Relaxed structures: FeSn2

Biaxial strain was applied to FeSn2 in the (001) plane. Positive strain is tensile. The atoms and the rest of the lattice relaxed, so that the only stress is the imposed one.

FeSn2 (I4/mcm), spin-polarized, relaxed in PBEsol (VASP):
{"group": "I4/mcm", "cell": {"a": 6.434, "c": 5.253}, "sites": [["Fe", "4a", 0, 0, 0.25], ["Sn", "8h", 0.1627, 0.3373, 0.5]]}

FeSn2 (I4/mcm), spin-polarized, relaxed in WC (Quantum ESPRESSO):
{"group": "I4/mcm", "cell": {"a": 6.449, "c": 5.25}, "sites": [["Fe", "4a", 0, 0, 0.25], ["Sn", "8h", 0.1626, 0.3374, 0.5]]}

FeSn2 (I4/mcm), spin-polarized, relaxed in SCAN+rVV10 (VASP) (doubtful):
{"group": "I4/mcm", "cell": {"a": 6.546, "c": 5.265}, "sites": [["Fe", "4a", 0, 0, 0.25], ["Sn", "8h", 0.1628, 0.3372, 0.5]]}

FeSn2 (I4/mcm), -0.8% biaxial strain in the (001) plane, spin-polarized, relaxed in PBEsol (VASP):
{"group": "I4/mcm", "cell": {"a": 6.382, "c": 5.275}, "sites": [["Fe", "4a", 0, 0, 0.25], ["Sn", "8h", 0.1629, 0.3371, 0]]}

FeSn2 (I4/mcm), -0.8% biaxial strain in the (001) plane, spin-polarized, relaxed in WC (Quantum ESPRESSO):
{"group": "I4/mcm", "cell": {"a": 6.398, "c": 5.272}, "sites": [["Fe", "4a", 0, 0, 0.25], ["Sn", "8h", 0.1628, 0.3372, 0]]}

FeSn2 (I4/mcm), -0.8% biaxial strain in the (001) plane, spin-polarized, relaxed in r2SCAN+rVV10 (VASP) (doubtful):
{"group": "I4/mcm", "cell": {"a": 6.512, "c": 5.302}, "sites": [["Fe", "4a", 0, 0, 0.25], ["Sn", "8h", 0.162, 0.338, 0.5]]}

FeSn2 (I4/mcm), -1.6% biaxial strain in the (001) plane, spin-polarized, relaxed in PBEsol (VASP):
{"group": "I4/mcm", "cell": {"a": 6.331, "c": 5.3}, "sites": [["Fe", "4a", 0, 0, 0.25], ["Sn", "8h", 0.1631, 0.3369, 0]]}

FeSn2 (I4/mcm), -1.6% biaxial strain in the (001) plane, spin-polarized, relaxed in WC (Quantum ESPRESSO):
{"group": "I4/mcm", "cell": {"a": 6.346, "c": 5.295}, "sites": [["Fe", "4a", 0, 0, 0.25], ["Sn", "8h", 0.163, 0.337, 0]]}

FeSn2 (I4/mcm), -1.6% biaxial strain in the (001) plane, spin-polarized, relaxed in r2SCAN+rVV10 (VASP) (doubtful):
{"group": "I4/mcm", "cell": {"a": 6.46, "c": 5.323}, "sites": [["Fe", "4a", 0, 0, 0.25], ["Sn", "8h", 0.1622, 0.3378, 0]]}

FeSn2 (I4/mcm), -2.4% biaxial strain in the (001) plane, spin-polarized, relaxed in PBEsol (VASP):
{"group": "I4/mcm", "cell": {"a": 6.28, "c": 5.326}, "sites": [["Fe", "4a", 0, 0, 0.25], ["Sn", "8h", 0.1634, 0.3366, 0]]}

FeSn2 (I4/mcm), -2.4% biaxial strain in the (001) plane, spin-polarized, relaxed in WC (Quantum ESPRESSO):
{"group": "I4/mcm", "cell": {"a": 6.295, "c": 5.321}, "sites": [["Fe", "4a", 0, 0, 0.25], ["Sn", "8h", 0.1633, 0.3367, 0]]}

FeSn2 (I4/mcm), -2.4% biaxial strain in the (001) plane, spin-polarized, relaxed in r2SCAN+rVV10 (VASP) (doubtful):
{"group": "I4/mcm", "cell": {"a": 6.407, "c": 5.348}, "sites": [["Fe", "4a", 0, 0, 0.25], ["Sn", "8h", 0.1624, 0.3376, 0]]}

FeSn2 (I4/mcm), -2.4% biaxial strain in the (001) plane, spin-polarized, relaxed in SCAN+rVV10 (VASP) (doubtful):
{"group": "I4/mcm", "cell": {"a": 6.388, "c": 5.325}, "sites": [["Fe", "4a", 0, 0, 0.25], ["Sn", "8h", 0.1634, 0.3366, 0]]}

FeSn2 (I4/mcm), -2.4% biaxial strain in the (001) plane, other dimensions held, spin-polarized, relaxed in PBEsol (VASP) (doubtful: differences from other cells or methods may come from unequal k-meshes, smearings or other settings):
{"group": "I4/mcm", "cell": {"a": 6.28, "c": 5.253}, "sites": [["Fe", "4a", 0, 0, 0.25], ["Sn", "8h", 0.163, 0.337, 0]]}

FeSn2 (I4/mcm), -2.4% biaxial strain in the (001) plane, other dimensions held, spin-polarized, relaxed in WC (Quantum ESPRESSO):
{"group": "I4/mcm", "cell": {"a": 6.295, "c": 5.25}, "sites": [["Fe", "4a", 0, 0, 0.25], ["Sn", "8h", 0.1629, 0.3371, 0]]}

FeSn2 (I4/mcm), -2.4% biaxial strain in the (001) plane, other dimensions held, spin-polarized, relaxed in r2SCAN+rVV10 (VASP) (doubtful):
{"group": "I4/mcm", "cell": {"a": 6.407, "c": 5.282}, "sites": [["Fe", "4a", 0, 0, 0.25], ["Sn", "8h", 0.1622, 0.3378, 0]]}
